Relaxed structures: Ti3CuAl2

Films of Ti3CuAl2 with (001) faces were cut to different thicknesses. Each has the bulk's composition, and bare surfaces. Indices refer to the conventional cell of the ordered crystal (P2/m). On the tetragonal axes of the simpler crystal in which Al and Cu aren't told apart, (001) is of the type {101}. The in-plane lattice was held at the bulk's, and all atoms relaxed.

Ti3CuAl2 (P2/m), relaxed in r2SCAN+D3(BJ)-ATM:
{"group": "P2/m", "cell": {"a": 4.831, "b": 5.494, "c": 6.857, "beta": 90.82}, "sites": [["Al", "1a", 0, 0, 0], ["Al", "1b", 0, 0.5, 0], ["Al", "2m", 0.3287, 0, 0.6689], ["Cu", "2n", 0.3256, 0.5, 0.6695], ["Ti", "2j", 0.5, 0.2519, 0], ["Ti", "4o", 0.1721, 0.2537, 0.3363]]}

The (001) surface of Ti3CuAl2 (P2/m), 6.8 Å film, relaxed in r2SCAN:
12
Lattice="4.8504 0 0 0 5.5163 0 0 0 17.6027" pbc="T T F"
Al 3.323 0 6.379
Ti 0.876 1.356 6.539
Ti 0.876 4.16 6.539
Cu 3.3 2.758 6.69
Al 0.053 0 8.801
Ti 2.478 1.368 8.801
Al 0.053 2.758 8.801
Ti 2.478 4.148 8.801
Cu 1.657 2.758 10.913
Ti 4.081 1.356 11.064
Ti 4.081 4.16 11.064
Al 1.633 0 11.223

The (001) surface of Ti3CuAl2 (P2/m), 6.8 Å film, relaxed in PBEsol:
12
Lattice="4.8294 0 0 0 5.4673 0 0 0 17.6027" pbc="T T F"
Al 3.319 0 6.389
Ti 0.885 1.351 6.555
Ti 0.885 4.116 6.555
Cu 3.296 2.734 6.691
Al 0.053 0 8.801
Ti 2.467 1.358 8.801
Al 0.053 2.734 8.801
Ti 2.467 4.109 8.801
Cu 1.639 2.734 10.911
Ti 4.05 1.351 11.047
Ti 4.05 4.116 11.047
Al 1.616 0 11.213

The (001) surface of Ti3CuAl2 (P2/m), 6.8 Å film, relaxed in r2SCAN+D3(BJ)-ATM:
12
Lattice="4.8313 0 0 0 5.4931 0 0 0 17.6027" pbc="T T F"
Al 3.309 0 6.384
Ti 0.871 1.354 6.541
Ti 0.871 4.139 6.541
Cu 3.288 2.747 6.691
Al 0.053 0 8.801
Ti 2.468 1.362 8.801
Al 0.053 2.747 8.801
Ti 2.468 4.131 8.801
Cu 1.649 2.747 10.912
Ti 4.065 1.354 11.061
Ti 4.065 4.139 11.061
Al 1.628 0 11.218

The (001) surface of Ti3CuAl2 (P2/m), 13.7 Å film, relaxed in r2SCAN:
24
Lattice="4.8504 0 0 0 5.5163 0 0 0 24.4431" pbc="T T F"
Al 3.32 0 6.372
Ti 0.866 1.374 6.523
Ti 0.866 4.143 6.523
Cu 3.299 2.758 6.66
Al 0.059 0 8.776
Ti 2.482 1.379 8.782
Al 0.077 2.758 8.797
Ti 2.482 4.137 8.782
Al 1.668 0 11.06
Ti 4.092 1.398 11.101
Cu 1.656 2.758 11.053
Ti 4.092 4.118 11.101
Ti 0.917 1.398 13.342
Ti 0.917 4.118 13.342
Al 3.341 0 13.383
Cu 3.353 2.758 13.39
Al 0.082 2.758 15.646
Al 0.1 0 15.667
Ti 2.527 1.379 15.661
Ti 2.527 4.137 15.661
Cu 1.71 2.758 17.783
Ti 4.143 1.374 17.92
Ti 4.143 4.143 17.92
Al 1.689 0 18.071

The (001) surface of Ti3CuAl2 (P2/m), 13.7 Å film, relaxed in PBEsol:
24
Lattice="4.8294 0 0 0 5.4673 0 0 0 24.4431" pbc="T T F"
Al 3.325 0 6.403
Ti 0.885 1.371 6.563
Ti 0.885 4.096 6.563
Cu 3.306 2.734 6.687
Al 0.073 0 8.796
Ti 2.488 1.368 8.801
Al 0.092 2.734 8.825
Ti 2.488 4.099 8.801
Al 1.666 0 11.067
Ti 4.078 1.387 11.111
Cu 1.662 2.734 11.074
Ti 4.078 4.08 11.111
Ti 0.909 1.387 13.333
Ti 0.909 4.08 13.333
Al 3.322 0 13.376
Cu 3.326 2.734 13.37
Al 0.086 0 15.647
Ti 2.499 1.368 15.642
Al 0.067 2.734 15.618
Ti 2.499 4.099 15.642
Cu 1.682 2.734 17.756
Ti 4.103 1.371 17.88
Ti 4.103 4.096 17.88
Al 1.663 0 18.04

The (001) surface of Ti3CuAl2 (P2/m), 13.7 Å film, relaxed in r2SCAN+D3(BJ)-ATM:
24
Lattice="4.8313 0 0 0 5.4931 0 0 0 24.4431" pbc="T T F"
Al 3.304 0 6.388
Ti 0.86 1.37 6.539
Ti 0.86 4.123 6.539
Cu 3.285 2.747 6.675
Al 0.057 0 8.789
Ti 2.472 1.374 8.796
Al 0.075 2.747 8.811
Ti 2.472 4.119 8.796
Al 1.661 0 11.064
Ti 4.076 1.393 11.105
Cu 1.651 2.747 11.059
Ti 4.076 4.101 11.105
Ti 0.914 1.393 13.338
Ti 0.914 4.101 13.338
Al 3.329 0 13.379
Cu 3.339 2.747 13.384
Ti 2.518 1.374 15.647
Al 0.083 2.747 15.632
Ti 2.518 4.119 15.647
Al 0.102 0 15.654
Cu 1.705 2.747 17.768
Ti 4.13 1.37 17.904
Ti 4.13 4.123 17.904
Al 1.686 0 18.055

The (001) surface of Ti3CuAl2 (P2/m), 20.5 Å film, relaxed in r2SCAN:
36
Lattice="4.8504 0 0 0 5.5163 0 0 0 31.2835" pbc="T T F"
Al 3.308 0 6.351
Ti 0.855 1.371 6.504
Ti 0.855 4.145 6.504
Cu 3.286 2.758 6.646
Al 0.048 0 8.758
Ti 2.471 1.379 8.765
Al 0.066 2.758 8.777
Ti 2.471 4.138 8.765
Al 1.653 0 11.041
Cu 1.64 2.758 11.033
Ti 4.075 1.397 11.079
Ti 4.075 4.12 11.079
Ti 0.909 1.4 13.325
Ti 0.909 4.116 13.325
Al 3.334 0 13.364
Cu 3.347 2.758 13.367
Al 0.106 0 15.642
Ti 2.531 1.388 15.642
Al 0.106 2.758 15.642
Ti 2.531 4.128 15.642
Al 1.729 0 17.919
Cu 1.716 2.758 17.916
Ti 4.153 1.4 17.959
Ti 4.153 4.116 17.959
Al 3.409 0 20.243
Ti 0.987 1.397 20.204
Ti 0.987 4.12 20.204
Cu 3.423 2.758 20.251
Al 0.164 0 22.526
Ti 2.591 1.379 22.519
Al 0.146 2.758 22.506
Ti 2.591 4.138 22.519
Cu 1.776 2.758 24.638
Ti 4.208 1.371 24.779
Ti 4.208 4.145 24.779
Al 1.754 0 24.933

The (001) surface of Ti3CuAl2 (P2/m), 20.5 Å film, relaxed in PBEsol:
36
Lattice="4.8294 0 0 0 5.4673 0 0 0 31.2835" pbc="T T F"
Al 3.327 0 6.404
Ti 0.887 1.371 6.563
Ti 0.887 4.097 6.563
Cu 3.306 2.734 6.69
Al 0.072 0 8.796
Ti 2.486 1.368 8.804
Al 0.09 2.734 8.823
Ti 2.486 4.1 8.804
Al 1.661 0 11.069
Ti 4.071 1.385 11.107
Cu 1.655 2.734 11.071
Ti 4.071 4.082 11.107
Ti 0.911 1.39 13.337
Ti 0.911 4.078 13.337
Al 3.323 0 13.377
Cu 3.329 2.734 13.37
Al 0.106 0 15.642
Ti 2.52 1.376 15.642
Al 0.106 2.734 15.642
Ti 2.52 4.091 15.642
Al 1.717 0 17.907
Ti 4.13 1.39 17.946
Cu 1.711 2.734 17.914
Ti 4.13 4.078 17.946
Al 3.379 0 20.215
Ti 0.969 1.385 20.176
Cu 3.386 2.734 20.212
Ti 0.969 4.082 20.176
Al 0.14 0 22.488
Ti 2.554 1.368 22.48
Al 0.121 2.734 22.46
Ti 2.554 4.1 22.48
Cu 1.734 2.734 24.593
Ti 4.154 1.371 24.721
Ti 4.154 4.097 24.721
Al 1.714 0 24.879

The (001) surface of Ti3CuAl2 (P2/m), 20.5 Å film, relaxed in r2SCAN+D3(BJ)-ATM:
36
Lattice="4.8313 0 0 0 5.4931 0 0 0 31.2835" pbc="T T F"
Al 3.288 0 6.38
Ti 0.844 1.37 6.531
Ti 0.844 4.123 6.531
Cu 3.268 2.747 6.671
Al 0.04 0 8.781
Ti 2.455 1.373 8.789
Al 0.058 2.747 8.802
Ti 2.455 4.12 8.789
Al 1.642 0 11.057
Ti 4.054 1.391 11.095
Cu 1.63 2.747 11.05
Ti 4.054 4.102 11.095
Ti 0.903 1.395 13.333
Ti 0.903 4.098 13.333
Al 3.318 0 13.372
Cu 3.329 2.747 13.374
Al 0.106 0 15.642
Ti 2.521 1.383 15.642
Al 0.106 2.747 15.642
Ti 2.521 4.11 15.642
Al 1.725 0 17.911
Cu 1.713 2.747 17.909
Ti 4.139 1.395 17.95
Ti 4.139 4.098 17.95
Al 3.401 0 20.226
Ti 0.989 1.391 20.188
Cu 3.413 2.747 20.233
Ti 0.989 4.102 20.188
Al 0.171 0 22.503
Ti 2.588 1.373 22.494
Al 0.153 2.747 22.482
Ti 2.588 4.12 22.494
Cu 1.774 2.747 24.613
Ti 4.198 1.37 24.752
Ti 4.198 4.123 24.752
Al 1.755 0 24.903
